Crystal record: LuYIn4Ga2 (Pmm2)

The starting structure is that of LuIn3 (Pm-3m), with 1/2 of the Lu replaced by Y and 1/3 of the In replaced by Ga in one ordered arrangement.

Method
PBEsol: plane-wave DFT (GPAW), gave the structure
SevenNet-0: machine-learned potential, relaxed for itself

Computing times, on virtual CPUs of a shared server
Method | k-points | One run
PBEsol (GPAW) | 8×8×4 | 2.3 min on 8 CPUs
r2SCAN (VASP) | 8×8×4 | not given
SevenNet-0 | n/a | under 1 s on 1 CPU
One run is the wall time to compute the 8-atom cell from scratch, at fixed geometry with those k-points, plus any analysis of its bands, orbitals and charges, which differs between methods.

The density of states is a broadened average over interpolated bands, and can be 20% or more from the value at the Fermi level itself. The k-mesh alone can make changes of about 3% in the density of states, so its trend here is hardly resolved.

Structure
The crystal is orthorhombic (Pmm2). Its primitive cell in POSCAR format:
LuYIn4Ga2
1.0
0 4.4495 0
4.3707 0 0
0 0 -8.9057
Ga Y In Lu
2 1 4 1
Direct
0 0.5 0.7495
0.5 0.5 0.5084
0 0 0.5075
0.5 0.5 0.9933
0.5 0 0.748
0 0.5 0.2506
0.5 0 0.2517
0 0 0.991

Properties
Method | Formation energy (eV/atom) | Volume per atom (Å³) | Bulk modulus (GPa) | Density of states at E_F (states/eV per atom)
PBEsol | −0.464 | 21.65 | n/a | 0.40
SevenNet-0 | −0.418 | 23.16 | 53 | n/a

It has no band gap in PBEsol. Local-orbital PBE in the program CP2K has no result, as it failed a test of convergence.

Stability
At 0 K, SevenNet-0 finds it unstable, with imaginary vibration in a supercell of 64 atoms (down to 30i cm⁻¹).